Relaxed structures: Mg3ZnGa4

One point defect at a time was put into Mg3ZnGa4: Ga-on-Mg antisite (12-fold site); Ga-on-Zn antisite; Zn-on-Ga antisite. The perfect cell has 32 atoms. Its lattice was held, and the atoms relaxed.

A neutral Ga-on-Mg antisite (12-fold site) in Mg3ZnGa4 (P-1), 32-atom cell, relaxed in r2SCAN:
32
Lattice="-6.1912 5.5213 -0.0001 -6.1912 -5.5213 -0.0001 -1.5477 2.7607 8.6889" pbc="T T T"
Zn -7.32 -2.833 0.009
Zn -5.02 2.703 0.012
Mg -6.154 -0.127 0.111
Mg -6.234 5.37 0.124
Ga -7.94 -1.319 2.027
Ga -1.641 1.315 2.091
Ga -11.157 1.381 2.109
Ga -7.503 1.382 2.081
Ga -7.966 4.114 2.148
Ga -4.414 4.252 2.069
Ga -4.509 -1.392 2.2
Ga -4.628 1.293 2.161
Mg -6.142 2.836 4.021
Mg -6.267 -2.668 4.067
Mg -9.322 2.662 4.121
Mg -3.113 2.734 4.082
Mg -7.901 -0.002 4.518
Mg -7.52 5.546 4.533
Ga -10.805 0.02 4.61
Mg -4.627 -0.017 4.814
Ga -2.733 1.419 6.526
Ga -6.515 1.475 6.483
Ga -9.394 -1.443 6.592
Ga -6.593 -1.419 6.59
Ga -12.226 1.456 6.625
Ga -8.85 4.076 6.558
Ga -6.037 4.104 6.583
Ga -9.4 1.423 6.661
Zn -5.98 0.077 8.615
Mg -4.65 2.701 8.628
Mg -10.838 3.023 8.632
Zn -9.482 5.548 8.62

A neutral Ga-on-Mg antisite (12-fold site) in Mg3ZnGa4 (P-1), 32-atom cell, relaxed in PBEsol:
32
Lattice="-6.0376 5.5123 -0.0001 -6.0372 -5.5119 -0.0001 -1.5093 2.7562 8.8178" pbc="T T T"
Zn -7.102 -2.81 0.02
Zn -4.922 2.712 0.008
Mg -6.017 -0.083 0.079
Mg -6.061 5.414 0.085
Ga -7.686 -1.34 2.079
Ga -1.616 1.328 2.126
Ga -10.799 1.373 2.14
Ga -7.366 1.373 2.122
Ga -4.385 4.208 2.119
Ga -4.474 -1.374 2.202
Ga -4.481 1.313 2.175
Ga -7.674 4.128 2.162
Mg -6.003 2.808 4.12
Mg -6.088 -2.712 4.152
Mg -9.083 2.681 4.175
Mg -3.035 2.76 4.175
Mg -7.685 -0.003 4.58
Mg -7.371 5.527 4.598
Ga -10.544 0.017 4.662
Mg -4.516 -0.004 4.811
Ga -2.716 1.416 6.639
Ga -6.323 1.455 6.597
Ga -9.166 -1.411 6.7
Ga -6.337 -1.416 6.663
Ga -11.925 1.429 6.722
Ga -8.724 4.075 6.655
Ga -5.89 4.11 6.686
Ga -9.17 1.404 6.751
Zn -5.844 0.053 8.752
Mg -4.536 2.697 8.767
Mg -10.568 2.957 8.791
Zn -9.239 5.532 8.766

A neutral Ga-on-Zn antisite in Mg3ZnGa4 (P-1), 32-atom cell, relaxed in r2SCAN:
{"group": "P-1", "cell": {"a": 8.296, "b": 8.296, "c": 9.247, "alpha": 108.88, "beta": 94.23, "gamma": 96.55}, "sites": [["Ga", "1e", 0.5, 0.5, 0], ["Ga", "2i", 0.0636, 0.5544, 0.7604], ["Ga", "2i", 0.1025, 0.0358, 0.7575], ["Ga", "2i", 0.1554, 0.7126, 0.2411], ["Ga", "2i", 0.1601, 0.2252, 0.2474], ["Ga", "2i", 0.3248, 0.816, 0.7628], ["Ga", "2i", 0.3615, 0.25, 0.7512], ["Ga", "2i", 0.3733, 0.4849, 0.2535], ["Ga", "2i", 0.4057, 0.9645, 0.2401], ["Mg", "2i", 0.0612, 0.6975, 0.5228], ["Mg", "2i", 0.1291, 0.3744, 0.9824], ["Mg", "2i", 0.1816, 0.0506, 0.4641], ["Mg", "2i", 0.319, 0.46, 0.5571], ["Mg", "2i", 0.3847, 0.1398, 0.02], ["Mg", "2i", 0.4317, 0.8074, 0.4812], ["Zn", "1a", 0, 0, 0], ["Zn", "2i", 0.2767, 0.7172, 0.9931]]}

A neutral Ga-on-Zn antisite in Mg3ZnGa4 (P-1), 32-atom cell, relaxed in PBEsol:
{"group": "P-1", "cell": {"a": 8.175, "b": 8.175, "c": 9.361, "alpha": 108.52, "beta": 94.56, "gamma": 95.21}, "sites": [["Ga", "1e", 0.5, 0.5, 0], ["Ga", "2i", 0.0715, 0.5498, 0.7597], ["Ga", "2i", 0.0952, 0.0399, 0.7573], ["Ga", "2i", 0.149, 0.7196, 0.2413], ["Ga", "2i", 0.1627, 0.2186, 0.2471], ["Ga", "2i", 0.329, 0.8103, 0.7606], ["Ga", "2i", 0.3552, 0.2587, 0.7525], ["Ga", "2i", 0.3792, 0.4797, 0.2523], ["Ga", "2i", 0.4005, 0.9714, 0.2411], ["Mg", "2i", 0.0622, 0.6975, 0.5229], ["Mg", "2i", 0.1285, 0.376, 0.9905], ["Mg", "2i", 0.1828, 0.0526, 0.4708], ["Mg", "2i", 0.3185, 0.4568, 0.5478], ["Mg", "2i", 0.3817, 0.1349, 0.012], ["Mg", "2i", 0.4316, 0.8069, 0.4789], ["Zn", "1a", 0, 0, 0], ["Zn", "2i", 0.2751, 0.7232, 0.9959]]}

A neutral Zn-on-Ga antisite in Mg3ZnGa4 (P-1), 32-atom cell, relaxed in r2SCAN:
32
Lattice="-6.1912 5.5213 -0.0001 -6.1912 -5.5213 -0.0001 -1.5477 2.7607 8.6889" pbc="T T T"
Zn -7.74 -2.733 0.023
Zn -4.339 2.767 0.029
Mg -9.277 -0.094 0.137
Mg -3.085 0.069 0.139
Ga -4.657 -1.355 2.099
Ga -7.697 1.304 2.124
Ga -4.933 1.327 2.078
Ga -1.298 1.345 2.147
Ga -10.851 1.359 2.083
Ga -7.701 4.183 2.095
Ga -4.95 4.193 2.077
Ga -7.485 -1.317 2.179
Mg -3.114 2.774 3.905
Mg -9.273 2.724 4.038
Mg -6.236 2.743 4.138
Mg -6.157 -2.758 4.172
Mg -10.866 0.005 4.537
Mg -4.589 0.01 4.549
Mg -7.767 5.499 4.631
Mg -7.719 -0.017 4.798
Ga -3.068 1.48 6.538
Ga -9.542 -1.38 6.551
Ga -5.882 -1.439 6.613
Ga -12.521 1.405 6.61
Zn -9.522 1.394 6.567
Ga -5.86 1.438 6.595
Ga -9.338 4.017 6.567
Ga -6.154 4.123 6.59
Mg -7.743 2.685 8.546
Mg -7.755 -2.634 8.565
Zn -6.42 0.02 8.643
Zn -9.345 5.514 8.653

A neutral Zn-on-Ga antisite in Mg3ZnGa4 (P-1), 32-atom cell, relaxed in PBEsol:
32
Lattice="-6.0376 5.5123 -0.0001 -6.0372 -5.5119 -0.0001 -1.5093 2.7562 8.8178" pbc="T T T"
Mg -6.042 -5.467 0.002
Zn -7.541 -2.722 0.007
Mg -3.015 0.041 0.011
Ga -4.457 -1.353 2.133
Ga -10.456 1.338 2.135
Ga -7.545 1.328 2.141
Ga -4.634 1.347 2.132
Ga -7.543 4.174 2.134
Ga -4.629 4.175 2.146
Ga -7.53 -1.337 2.181
Ga -1.524 1.358 2.154
Mg -6.02 -2.763 4.144
Mg -3.04 2.767 4.146
Mg -9.041 2.737 4.172
Mg -6.054 2.754 4.173
Mg -4.501 -0.008 4.637
Mg -7.569 5.509 4.649
Mg -10.586 0.014 4.687
Mg -7.528 0.013 4.713
Ga -9.069 -1.365 6.678
Ga -5.926 -1.421 6.67
Ga -12.225 1.418 6.671
Zn -9.08 1.399 6.668
Ga -5.86 1.411 6.68
Ga -3.017 1.437 6.671
Ga -9.048 4.041 6.673
Ga -6.137 4.098 6.679
Zn -6.282 -0.006 8.801
Mg -10.559 2.706 8.808
Mg -7.551 2.698 8.797
Zn -9.062 5.505 8.799
Zn -5.784 5.523 8.808
